Relaxed structures: Ga4P2SbAs

Biaxial strain was applied to Ga4P2SbAs in the (001) plane. Positive strain is tensile. Indices refer to the conventional cell of the ordered crystal (Cm). The atoms and the rest of the lattice relaxed, so that the only stress is the imposed one.

Ga4P2SbAs (Cm), relaxed in PBEsol (VASP):
{"group": "Cm", "cell": {"a": 14.847, "b": 3.992, "c": 6.909, "beta": 117.65}, "sites": [["As", "2a", 0.3072, 0, 0.6384], ["Ga", "2a", 0, 0, 0.3174], ["Ga", "2a", 0.2458, 0.5, 0.4019], ["Ga", "2a", 0.2617, 0, 0.938], ["Ga", "2a", 0.4923, 0, 0.8439], ["P", "2a", 0.0611, 0.5, 0.2251], ["P", "2a", 0.3185, 0.5, 0.1521], ["Sb", "2a", 0.0654, 0, 0.7353]]}

Ga4P2SbAs (Cm), -2.4% biaxial strain in the (001) plane, relaxed in PBEsol (VASP):
{"group": "Cm", "cell": {"a": 14.491, "b": 3.896, "c": 6.952, "beta": 116.37}, "sites": [["As", "2a", 0.307, 0, 0.6404], ["Ga", "2a", 0, 0, 0.3177], ["Ga", "2a", 0.2461, 0.5, 0.4042], ["Ga", "2a", 0.2616, 0, 0.9398], ["Ga", "2a", 0.4922, 0, 0.8464], ["P", "2a", 0.0615, 0.5, 0.2209], ["P", "2a", 0.3182, 0.5, 0.1538], ["Sb", "2a", 0.0653, 0, 0.7288]]}

Ga4P2SbAs (Cm), -1.2% biaxial strain in the (001) plane, relaxed in PBEsol (VASP):
{"group": "Cm", "cell": {"a": 14.669, "b": 3.944, "c": 6.93, "beta": 117.01}, "sites": [["As", "2a", 0.3071, 0, 0.6394], ["Ga", "2a", 0.0001, 0, 0.3176], ["Ga", "2a", 0.2459, 0.5, 0.403], ["Ga", "2a", 0.2617, 0, 0.9389], ["Ga", "2a", 0.4923, 0, 0.8451], ["P", "2a", 0.0612, 0.5, 0.223], ["P", "2a", 0.3184, 0.5, 0.153], ["Sb", "2a", 0.0653, 0, 0.7321]]}

Ga4P2SbAs (Cm), +1.2% biaxial strain in the (001) plane, relaxed in PBEsol (VASP):
{"group": "Cm", "cell": {"a": 14.813, "b": 4.04, "c": 6.89, "beta": 116.72}, "sites": [["As", "2a", 0.3073, 0, 0.9775], ["Ga", "2a", 0.2456, 0.5, 0.0905], ["Ga", "2a", 0.2617, 0, 0.5866], ["Ga", "2a", 0.4924, 0, 0.1419], ["Ga", "2a", 0.5, 0.5, 0.6825], ["P", "2a", 0.061, 0.5, 0.8946], ["P", "2a", 0.3185, 0.5, 0.486], ["Sb", "2a", 0.0655, 0, 0.3923]]}

Ga4P2SbAs (Cm), +2.4% biaxial strain in the (001) plane, relaxed in PBEsol (VASP):
{"group": "Cm", "cell": {"a": 14.764, "b": 4.087, "c": 6.872, "beta": 115.66}, "sites": [["As", "2a", 0.3074, 0, 0.9788], ["Ga", "2a", 0.2456, 0.5, 0.0915], ["Ga", "2a", 0.2616, 0, 0.5876], ["Ga", "2a", 0.4925, 0, 0.1427], ["Ga", "2a", 0.4998, 0.5, 0.6825], ["P", "2a", 0.0611, 0.5, 0.8923], ["P", "2a", 0.3184, 0.5, 0.4873], ["Sb", "2a", 0.0656, 0, 0.3893]]}

Ga4P2SbAs (Cm), +2.4% biaxial strain in the (001) plane, other dimensions held, relaxed in PBEsol (VASP):
{"group": "Cm", "cell": {"a": 14.982, "b": 4.087, "c": 6.945, "beta": 116.58}, "sites": [["As", "2a", 0.308, 0, 0.9781], ["Ga", "2a", 0.2459, 0.5, 0.0903], ["Ga", "2a", 0.2614, 0, 0.5868], ["Ga", "2a", 0.4929, 0, 0.1421], ["Ga", "2a", 0.4994, 0.5, 0.6819], ["P", "2a", 0.061, 0.5, 0.8944], ["P", "2a", 0.3181, 0.5, 0.4863], ["Sb", "2a", 0.0654, 0, 0.3922]]}
